Relaxed structures: In4PAsSb2

In In4PAsSb2, every In atom was replaced by Al or Ga. Each began in the structure of In4PAsSb2, and the atoms and the lattice relaxed within its symmetry.

In4PAsSb2 (P-4m2), relaxed in WC (GPAW):
{"group": "P-4m2", "cell": {"a": 4.418, "c": 12.437}, "sites": [["As", "1c", 0.5, 0.5, 0.5], ["In", "2g", 0, 0.5, 0.3812], ["In", "2g", 0, 0.5, 0.8897], ["P", "1b", 0.5, 0.5, 0], ["Sb", "2e", 0, 0, 0.2458]]}

In4PAsSb2 (P-4m2), relaxed in rSCAN (GPAW):
{"group": "P-4m2", "cell": {"a": 4.438, "c": 12.526}, "sites": [["As", "1c", 0.5, 0.5, 0.5], ["In", "2g", 0, 0.5, 0.3814], ["In", "2g", 0, 0.5, 0.8895], ["P", "1b", 0.5, 0.5, 0], ["Sb", "2e", 0, 0, 0.246]]}

In4PAsSb2 (P-4m2), relaxed in SCAN+rVV10 (VASP):
{"group": "P-4m2", "cell": {"a": 4.415, "c": 12.467}, "sites": [["As", "1c", 0.5, 0.5, 0.5], ["In", "2g", 0, 0.5, 0.3811], ["In", "2g", 0, 0.5, 0.8892], ["P", "1b", 0.5, 0.5, 0], ["Sb", "2e", 0, 0, 0.246]]}

In4PAsSb2 (P-4m2), relaxed in HISS+SOC (our DFT code):
{"group": "P-4m2", "cell": {"a": 4.401, "c": 12.489}, "sites": [["As", "1c", 0.5, 0.5, 0.5], ["In", "2g", 0, 0.5, 0.3812], ["In", "2g", 0, 0.5, 0.8891], ["P", "1b", 0.5, 0.5, 0], ["Sb", "2e", 0, 0, 0.2461]]}

In4PAsSb2 (P-4m2), relaxed in LDA (CP2K):
{"group": "P-4m2", "cell": {"a": 4.397, "c": 12.366}, "sites": [["As", "1c", 0.5, 0.5, 0.5], ["In", "2g", 0, 0.5, 0.3811], ["In", "2g", 0, 0.5, 0.8894], ["P", "1b", 0.5, 0.5, 0], ["Sb", "2e", 0, 0, 0.2459]]}

Al4PAsSb2 (P-4m2), relaxed in PBEsol (our DFT code):
{"group": "P-4m2", "cell": {"a": 4.145, "c": 11.72}, "sites": [["Al", "2g", 0, 0.5, 0.3823], ["Al", "2g", 0, 0.5, 0.8912], ["As", "1c", 0.5, 0.5, 0.5], ["P", "1b", 0.5, 0.5, 0], ["Sb", "2e", 0, 0, 0.2456]]}

Al4PAsSb2 (P-4m2), relaxed in rSCAN (GPAW):
{"group": "P-4m2", "cell": {"a": 4.149, "c": 11.747}, "sites": [["Al", "2g", 0, 0.5, 0.3823], ["Al", "2g", 0, 0.5, 0.8908], ["As", "1c", 0.5, 0.5, 0.5], ["P", "1b", 0.5, 0.5, 0], ["Sb", "2e", 0, 0, 0.2458]]}

Al4PAsSb2 (P-4m2), relaxed in SCAN+rVV10 (VASP):
{"group": "P-4m2", "cell": {"a": 4.142, "c": 11.724}, "sites": [["Al", "2g", 0, 0.5, 0.3826], ["Al", "2g", 0, 0.5, 0.8913], ["As", "1c", 0.5, 0.5, 0.5], ["P", "1b", 0.5, 0.5, 0], ["Sb", "2e", 0, 0, 0.2457]]}

Al4PAsSb2 (P-4m2), relaxed in HSE06 (our DFT code):
{"group": "P-4m2", "cell": {"a": 4.148, "c": 11.764}, "sites": [["Al", "2g", 0, 0.5, 0.3822], ["Al", "2g", 0, 0.5, 0.8909], ["As", "1c", 0.5, 0.5, 0.5], ["P", "1b", 0.5, 0.5, 0], ["Sb", "2e", 0, 0, 0.2457]]}

Al4PAsSb2 (P-4m2), relaxed in HISS+SOC (our DFT code):
{"group": "P-4m2", "cell": {"a": 4.131, "c": 11.726}, "sites": [["Al", "2g", 0, 0.5, 0.3823], ["Al", "2g", 0, 0.5, 0.8906], ["As", "1c", 0.5, 0.5, 0.5], ["P", "1b", 0.5, 0.5, 0], ["Sb", "2e", 0, 0, 0.2459]]}

Al4PAsSb2 (P-4m2), relaxed in LDA (CP2K):
{"group": "P-4m2", "cell": {"a": 4.113, "c": 11.618}, "sites": [["Al", "2g", 0, 0.5, 0.3819], ["Al", "2g", 0, 0.5, 0.8906], ["As", "1c", 0.5, 0.5, 0.5], ["P", "1b", 0.5, 0.5, 0], ["Sb", "2e", 0, 0, 0.2457]]}

Ga4PAsSb2 (P-4m2), relaxed in r2SCAN (our DFT code):
{"group": "P-4m2", "cell": {"a": 4.14, "c": 11.67}, "sites": [["As", "1c", 0.5, 0.5, 0.5], ["Ga", "2g", 0, 0.5, 0.3817], ["Ga", "2g", 0, 0.5, 0.8898], ["P", "1b", 0.5, 0.5, 0], ["Sb", "2e", 0, 0, 0.246]]}

Ga4PAsSb2 (P-4m2), relaxed in PBEsol (our DFT code):
{"group": "P-4m2", "cell": {"a": 4.133, "c": 11.632}, "sites": [["As", "1c", 0.5, 0.5, 0.5], ["Ga", "2g", 0, 0.5, 0.3818], ["Ga", "2g", 0, 0.5, 0.8905], ["P", "1b", 0.5, 0.5, 0], ["Sb", "2e", 0, 0, 0.2457]]}

Ga4PAsSb2 (P-4m2), relaxed in WC (GPAW):
{"group": "P-4m2", "cell": {"a": 4.147, "c": 11.656}, "sites": [["As", "1c", 0.5, 0.5, 0.5], ["Ga", "2g", 0, 0.5, 0.3813], ["Ga", "2g", 0, 0.5, 0.8896], ["P", "1b", 0.5, 0.5, 0], ["Sb", "2e", 0, 0, 0.2459]]}

Ga4PAsSb2 (P-4m2), relaxed in rSCAN (GPAW):
{"group": "P-4m2", "cell": {"a": 4.145, "c": 11.672}, "sites": [["As", "1c", 0.5, 0.5, 0.5], ["Ga", "2g", 0, 0.5, 0.3813], ["Ga", "2g", 0, 0.5, 0.8892], ["P", "1b", 0.5, 0.5, 0], ["Sb", "2e", 0, 0, 0.2461]]}

Ga4PAsSb2 (P-4m2), relaxed in SCAN+rVV10 (VASP):
{"group": "P-4m2", "cell": {"a": 4.133, "c": 11.606}, "sites": [["As", "1c", 0.5, 0.5, 0.5], ["Ga", "2g", 0, 0.5, 0.3823], ["Ga", "2g", 0, 0.5, 0.8898], ["P", "1b", 0.5, 0.5, 0], ["Sb", "2e", 0, 0, 0.2464]]}

Ga4PAsSb2 (P-4m2), relaxed in HSE06 (our DFT code):
{"group": "P-4m2", "cell": {"a": 4.138, "c": 11.741}, "sites": [["As", "1c", 0.5, 0.5, 0.5], ["Ga", "2g", 0, 0.5, 0.3815], ["Ga", "2g", 0, 0.5, 0.8898], ["P", "1b", 0.5, 0.5, 0], ["Sb", "2e", 0, 0, 0.246]]}

Ga4PAsSb2 (P-4m2), relaxed in HISS+SOC (our DFT code):
{"group": "P-4m2", "cell": {"a": 4.107, "c": 11.664}, "sites": [["As", "1c", 0.5, 0.5, 0.5], ["Ga", "2g", 0, 0.5, 0.3816], ["Ga", "2g", 0, 0.5, 0.8897], ["P", "1b", 0.5, 0.5, 0], ["Sb", "2e", 0, 0, 0.2461]]}

Ga4PAsSb2 (P-4m2), relaxed in LDA (CP2K):
{"group": "P-4m2", "cell": {"a": 4.102, "c": 11.523}, "sites": [["As", "1c", 0.5, 0.5, 0.5], ["Ga", "2g", 0, 0.5, 0.3812], ["Ga", "2g", 0, 0.5, 0.89], ["P", "1b", 0.5, 0.5, 0], ["Sb", "2e", 0, 0, 0.2457]]}

Ga4PAsSb2 (P-4m2), held on the lattice of In4PAsSb2, relaxed in r2SCAN (our DFT code):
{"group": "P-4m2", "cell": {"a": 4.448, "c": 12.556}, "sites": [["As", "1c", 0.5, 0.5, 0.5], ["Ga", "2g", 0, 0.5, 0.3806], ["Ga", "2g", 0, 0.5, 0.8881], ["P", "1b", 0.5, 0.5, 0], ["Sb", "2e", 0, 0, 0.2462]]}

Ga4PAsSb2 (P-4m2), held on the lattice of In4PAsSb2, relaxed in PBEsol (our DFT code):
{"group": "P-4m2", "cell": {"a": 4.429, "c": 12.47}, "sites": [["As", "1c", 0.5, 0.5, 0.5], ["Ga", "2g", 0, 0.5, 0.3806], ["Ga", "2g", 0, 0.5, 0.8886], ["P", "1b", 0.5, 0.5, 0], ["Sb", "2e", 0, 0, 0.246]]}

Ga4PAsSb2 (P-4m2), held on the lattice of In4PAsSb2, relaxed in rSCAN (GPAW):
{"group": "P-4m2", "cell": {"a": 4.438, "c": 12.526}, "sites": [["As", "1c", 0.5, 0.5, 0.5], ["Ga", "2g", 0, 0.5, 0.3804], ["Ga", "2g", 0, 0.5, 0.8879], ["P", "1b", 0.5, 0.5, 0], ["Sb", "2e", 0, 0, 0.2462]]}

Ga4PAsSb2 (P-4m2), held on the lattice of In4PAsSb2, relaxed in SCAN+rVV10 (VASP):
{"group": "P-4m2", "cell": {"a": 4.415, "c": 12.47}, "sites": [["As", "1c", 0.5, 0.5, 0.5], ["Ga", "2g", 0, 0.5, 0.3806], ["Ga", "2g", 0, 0.5, 0.8877], ["P", "1b", 0.5, 0.5, 0], ["Sb", "2e", 0, 0, 0.2464]]}

Ga4PAsSb2 (P-4m2), held on the lattice of In4PAsSb2, relaxed in HSE06 (our DFT code):
{"group": "P-4m2", "cell": {"a": 4.434, "c": 12.55}, "sites": [["As", "1c", 0.5, 0.5, 0.5], ["Ga", "2g", 0, 0.5, 0.3804], ["Ga", "2g", 0, 0.5, 0.8881], ["P", "1b", 0.5, 0.5, 0], ["Sb", "2e", 0, 0, 0.2461]]}

Ga4PAsSb2 (P-4m2), held on the lattice of In4PAsSb2, relaxed in HISS+SOC (our DFT code):
{"group": "P-4m2", "cell": {"a": 4.401, "c": 12.49}, "sites": [["As", "1c", 0.5, 0.5, 0.5], ["Ga", "2g", 0, 0.5, 0.3804], ["Ga", "2g", 0, 0.5, 0.8881], ["P", "1b", 0.5, 0.5, 0], ["Sb", "2e", 0, 0, 0.2461]]}

Ga4PAsSb2 (P-4m2), held on the lattice of In4PAsSb2, relaxed in LDA (CP2K):
{"group": "P-4m2", "cell": {"a": 4.397, "c": 12.367}, "sites": [["As", "1c", 0.5, 0.5, 0.5], ["Ga", "2g", 0, 0.5, 0.3802], ["Ga", "2g", 0, 0.5, 0.8882], ["P", "1b", 0.5, 0.5, 0], ["Sb", "2e", 0, 0, 0.2459]]}
